Relaxed structures: Mg2CdO3

Hydrostatic pressure was applied to Mg2CdO3. The atoms and the lattice relaxed at each pressure.

Mg2CdO3 (P-3m1), relaxed in LDA (VASP):
{"group": "P-3m1", "cell": {"a": 3.047, "c": 7.625}, "sites": [["Cd", "1a", 0, 0, 0], ["Mg", "2d", "1/3", "2/3", 0.3442], ["O", "1b", 0, 0, 0.5], ["O", "2d", "1/3", "2/3", 0.8042]]}

Mg2CdO3 (P-3m1), relaxed in vdW-DF3-opt1 (Quantum ESPRESSO):
{"group": "P-3m1", "cell": {"a": 3.082, "c": 7.706}, "sites": [["Cd", "1a", 0, 0, 0], ["Mg", "2d", "1/3", "2/3", 0.3437], ["O", "1b", 0, 0, 0.5], ["O", "2d", "1/3", "2/3", 0.8051]]}

Mg2CdO3 (P-3m1), relaxed in r2SCAN+rVV10 (VASP):
{"group": "P-3m1", "cell": {"a": 3.07, "c": 7.694}, "sites": [["Cd", "1a", 0, 0, 0], ["Mg", "2d", "1/3", "2/3", 0.3446], ["O", "1b", 0, 0, 0.5], ["O", "2d", "1/3", "2/3", 0.8038]]}

Mg2CdO3 (P-3m1), relaxed in HSE06 (VASP):
{"group": "P-3m1", "cell": {"a": 3.082, "c": 7.696}, "sites": [["Cd", "1a", 0, 0, 0], ["Mg", "2d", "1/3", "2/3", 0.3443], ["O", "1b", 0, 0, 0.5], ["O", "2d", "1/3", "2/3", 0.8054]]}

Mg2CdO3 (P-3m1), relaxed in HSE12 (VASP):
{"group": "P-3m1", "cell": {"a": 3.075, "c": 7.674}, "sites": [["Cd", "1a", 0, 0, 0], ["Mg", "2d", "1/3", "2/3", 0.3443], ["O", "1b", 0, 0, 0.5], ["O", "2d", "1/3", "2/3", 0.8057]]}

Mg2CdO3 (P-3m1), relaxed in AM05 (SIESTA):
{"group": "P-3m1", "cell": {"a": 3.105, "c": 7.728}, "sites": [["Cd", "1a", 0, 0, 0], ["Mg", "2d", "1/3", "2/3", 0.3427], ["O", "1b", 0, 0, 0.5], ["O", "2d", "1/3", "2/3", 0.8068]]}

Mg2CdO3 (P-3m1), at 2 GPa, relaxed in r2SCAN (VASP):
{"group": "P-3m1", "cell": {"a": 3.065, "c": 7.683}, "sites": [["Cd", "1a", 0, 0, 0], ["Mg", "2d", "1/3", "2/3", 0.3447], ["O", "1b", 0, 0, 0.5], ["O", "2d", "1/3", "2/3", 0.8036]]}

Mg2CdO3 (P-3m1), at 2 GPa, relaxed in PBEsol (Quantum ESPRESSO):
{"group": "P-3m1", "cell": {"a": 3.071, "c": 7.678}, "sites": [["Cd", "1a", 0, 0, 0], ["Mg", "2d", "1/3", "2/3", 0.3439], ["O", "1b", 0, 0, 0.5], ["O", "2d", "1/3", "2/3", 0.8049]]}

Mg2CdO3 (P-3m1), at 2 GPa, relaxed in LDA (VASP):
{"group": "P-3m1", "cell": {"a": 3.035, "c": 7.599}, "sites": [["Cd", "1a", 0, 0, 0], ["Mg", "2d", "1/3", "2/3", 0.3444], ["O", "1b", 0, 0, 0.5], ["O", "2d", "1/3", "2/3", 0.8038]]}

Mg2CdO3 (P-3m1), at 2 GPa, relaxed in vdW-DF3-opt1 (Quantum ESPRESSO):
{"group": "P-3m1", "cell": {"a": 3.068, "c": 7.676}, "sites": [["Cd", "1a", 0, 0, 0], ["Mg", "2d", "1/3", "2/3", 0.3439], ["O", "1b", 0, 0, 0.5], ["O", "2d", "1/3", "2/3", 0.8048]]}

Mg2CdO3 (P-3m1), at 2 GPa, relaxed in r2SCAN+rVV10 (VASP):
{"group": "P-3m1", "cell": {"a": 3.057, "c": 7.667}, "sites": [["Cd", "1a", 0, 0, 0], ["Mg", "2d", "1/3", "2/3", 0.3448], ["O", "1b", 0, 0, 0.5], ["O", "2d", "1/3", "2/3", 0.8034]]}

Mg2CdO3 (P-3m1), at 2 GPa, relaxed in HSE06 (VASP):
{"group": "P-3m1", "cell": {"a": 3.069, "c": 7.668}, "sites": [["Cd", "1a", 0, 0, 0], ["Mg", "2d", "1/3", "2/3", 0.3444], ["O", "1b", 0, 0, 0.5], ["O", "2d", "1/3", "2/3", 0.805]]}

Mg2CdO3 (P-3m1), at 2 GPa, relaxed in HSE12 (VASP):
{"group": "P-3m1", "cell": {"a": 3.062, "c": 7.647}, "sites": [["Cd", "1a", 0, 0, 0], ["Mg", "2d", "1/3", "2/3", 0.3444], ["O", "1b", 0, 0, 0.5], ["O", "2d", "1/3", "2/3", 0.8053]]}

Mg2CdO3 (P-3m1), at 2 GPa, relaxed in AM05 (SIESTA):
{"group": "P-3m1", "cell": {"a": 3.091, "c": 7.696}, "sites": [["Cd", "1a", 0, 0, 0], ["Mg", "2d", "1/3", "2/3", 0.3429], ["O", "1b", 0, 0, 0.5], ["O", "2d", "1/3", "2/3", 0.8064]]}

Mg2CdO3 (P-3m1), at 4 GPa, relaxed in r2SCAN (VASP):
{"group": "P-3m1", "cell": {"a": 3.052, "c": 7.657}, "sites": [["Cd", "1a", 0, 0, 0], ["Mg", "2d", "1/3", "2/3", 0.3449], ["O", "1b", 0, 0, 0.5], ["O", "2d", "1/3", "2/3", 0.8033]]}

Mg2CdO3 (P-3m1), at 4 GPa, relaxed in PBEsol (Quantum ESPRESSO):
{"group": "P-3m1", "cell": {"a": 3.058, "c": 7.651}, "sites": [["Cd", "1a", 0, 0, 0], ["Mg", "2d", "1/3", "2/3", 0.344], ["O", "1b", 0, 0, 0.5], ["O", "2d", "1/3", "2/3", 0.8045]]}

Mg2CdO3 (P-3m1), at 4 GPa, relaxed in LDA (VASP):
{"group": "P-3m1", "cell": {"a": 3.023, "c": 7.575}, "sites": [["Cd", "1a", 0, 0, 0], ["Mg", "2d", "1/3", "2/3", 0.3445], ["O", "1b", 0, 0, 0.5], ["O", "2d", "1/3", "2/3", 0.8035]]}

Mg2CdO3 (P-3m1), at 4 GPa, relaxed in vdW-DF3-opt1 (Quantum ESPRESSO):
{"group": "P-3m1", "cell": {"a": 3.055, "c": 7.649}, "sites": [["Cd", "1a", 0, 0, 0], ["Mg", "2d", "1/3", "2/3", 0.3441], ["O", "1b", 0, 0, 0.5], ["O", "2d", "1/3", "2/3", 0.8045]]}

Mg2CdO3 (P-3m1), at 4 GPa, relaxed in r2SCAN+rVV10 (VASP):
{"group": "P-3m1", "cell": {"a": 3.045, "c": 7.641}, "sites": [["Cd", "1a", 0, 0, 0], ["Mg", "2d", "1/3", "2/3", 0.3449], ["O", "1b", 0, 0, 0.5], ["O", "2d", "1/3", "2/3", 0.8031]]}

Mg2CdO3 (P-3m1), at 4 GPa, relaxed in HSE06 (VASP):
{"group": "P-3m1", "cell": {"a": 3.057, "c": 7.641}, "sites": [["Cd", "1a", 0, 0, 0], ["Mg", "2d", "1/3", "2/3", 0.3446], ["O", "1b", 0, 0, 0.5], ["O", "2d", "1/3", "2/3", 0.8047]]}

Mg2CdO3 (P-3m1), at 4 GPa, relaxed in HSE12 (VASP):
{"group": "P-3m1", "cell": {"a": 3.05, "c": 7.621}, "sites": [["Cd", "1a", 0, 0, 0], ["Mg", "2d", "1/3", "2/3", 0.3446], ["O", "1b", 0, 0, 0.5], ["O", "2d", "1/3", "2/3", 0.805]]}

Mg2CdO3 (P-3m1), at 4 GPa, relaxed in AM05 (SIESTA):
{"group": "P-3m1", "cell": {"a": 3.076, "c": 7.668}, "sites": [["Cd", "1a", 0, 0, 0], ["Mg", "2d", "1/3", "2/3", 0.3432], ["O", "1b", 0, 0, 0.5], ["O", "2d", "1/3", "2/3", 0.8061]]}

Mg2CdO3 (P-3m1), at 6 GPa, relaxed in r2SCAN (VASP):
{"group": "P-3m1", "cell": {"a": 3.041, "c": 7.632}, "sites": [["Cd", "1a", 0, 0, 0], ["Mg", "2d", "1/3", "2/3", 0.3451], ["O", "1b", 0, 0, 0.5], ["O", "2d", "1/3", "2/3", 0.803]]}

Mg2CdO3 (P-3m1), at 6 GPa, relaxed in PBEsol (Quantum ESPRESSO):
{"group": "P-3m1", "cell": {"a": 3.045, "c": 7.625}, "sites": [["Cd", "1a", 0, 0, 0], ["Mg", "2d", "1/3", "2/3", 0.3442], ["O", "1b", 0, 0, 0.5], ["O", "2d", "1/3", "2/3", 0.8042]]}

Mg2CdO3 (P-3m1), at 6 GPa, relaxed in LDA (VASP):
{"group": "P-3m1", "cell": {"a": 3.012, "c": 7.551}, "sites": [["Cd", "1a", 0, 0, 0], ["Mg", "2d", "1/3", "2/3", 0.3447], ["O", "1b", 0, 0, 0.5], ["O", "2d", "1/3", "2/3", 0.8032]]}

Mg2CdO3 (P-3m1), at 6 GPa, relaxed in vdW-DF3-opt1 (Quantum ESPRESSO):
{"group": "P-3m1", "cell": {"a": 3.043, "c": 7.622}, "sites": [["Cd", "1a", 0, 0, 0], ["Mg", "2d", "1/3", "2/3", 0.3442], ["O", "1b", 0, 0, 0.5], ["O", "2d", "1/3", "2/3", 0.8042]]}

Mg2CdO3 (P-3m1), at 6 GPa, relaxed in r2SCAN+rVV10 (VASP):
{"group": "P-3m1", "cell": {"a": 3.033, "c": 7.618}, "sites": [["Cd", "1a", 0, 0, 0], ["Mg", "2d", "1/3", "2/3", 0.3451], ["O", "1b", 0, 0, 0.5], ["O", "2d", "1/3", "2/3", 0.8029]]}

Mg2CdO3 (P-3m1), at 6 GPa, relaxed in HSE06 (VASP):
{"group": "P-3m1", "cell": {"a": 3.045, "c": 7.616}, "sites": [["Cd", "1a", 0, 0, 0], ["Mg", "2d", "1/3", "2/3", 0.3447], ["O", "1b", 0, 0, 0.5], ["O", "2d", "1/3", "2/3", 0.8044]]}

Mg2CdO3 (P-3m1), at 6 GPa, relaxed in HSE12 (VASP):
{"group": "P-3m1", "cell": {"a": 3.038, "c": 7.596}, "sites": [["Cd", "1a", 0, 0, 0], ["Mg", "2d", "1/3", "2/3", 0.3447], ["O", "1b", 0, 0, 0.5], ["O", "2d", "1/3", "2/3", 0.8047]]}

Mg2CdO3 (P-3m1), at 6 GPa, relaxed in AM05 (SIESTA):
{"group": "P-3m1", "cell": {"a": 3.063, "c": 7.642}, "sites": [["Cd", "1a", 0, 0, 0], ["Mg", "2d", "1/3", "2/3", 0.3434], ["O", "1b", 0, 0, 0.5], ["O", "2d", "1/3", "2/3", 0.8057]]}
